Crystal record: In3AlAs2Sb2 (Pmm2)

The starting structure is that of InSb (F-43m), with 1/4 of the In replaced by Al and 1/2 of the Sb replaced by As in one ordered arrangement.

PBEsol: plane-wave DFT (VASP), gave the structure
HSE06: hybrid DFT (VASP), at the PBEsol geometry
PET-MAD-S 1.6: machine-learned potential, relaxed for itself

Computing times, on virtual CPUs of a shared Intel Xeon server
Method | k-points | One run
PBEsol (VASP) | 9×9×3 | 4.4 min on 1 CPU
r2SCAN (VASP) | 9×9×3 | 4.4 min on 2 CPUs
HSE06 (VASP) | 10×10×4 | 70 min on 16 CPUs
PET-MAD-S 1.6 | n/a | under 1 s on 1 CPU
One run is the wall time to compute the 8-atom cell from scratch, at fixed geometry with those k-points, plus any analysis of its bands, orbitals and charges, which differs between methods. HSE06 (VASP) takes its exact exchange from every second k-point along each axis.

Spin-orbit coupling is left out of the properties listed below, though the crystal holds Sb.

Method | Band gap (eV) | Formation energy (eV/atom) | Volume per atom (Å³) | Bulk modulus (GPa)
PBEsol | 0.00 | −0.142 | 29.90 | 51
HSE06 | 0.56 | n/a | n/a | n/a
PET-MAD-S 1.6 | n/a | −0.311 | 30.09 | 51

It has no band gap in PBEsol.

At 0 K, PBEsol finds no imaginary vibration at the zone centre.

data_In3AlAs2Sb2
_symmetry_space_group_name_H-M 'Pmm2'
_symmetry_Int_Tables_number 25
_cell_length_a 4.378
_cell_length_b 4.403
_cell_length_c 12.408
_cell_angle_alpha 90
_cell_angle_beta 90
_cell_angle_gamma 90
loop_
_atom_site_label
_atom_site_fract_x
_atom_site_fract_y
_atom_site_fract_z
Al1 0.5 0.5 0.7323
As1 0 0.5 0.6294
As2 0.5 0 0.3875
In1 0 0 0.9923
In2 0 0 0.5083
In3 0.5 0.5 0.2677
Sb1 0 0.5 0.1291
Sb2 0.5 0 0.8533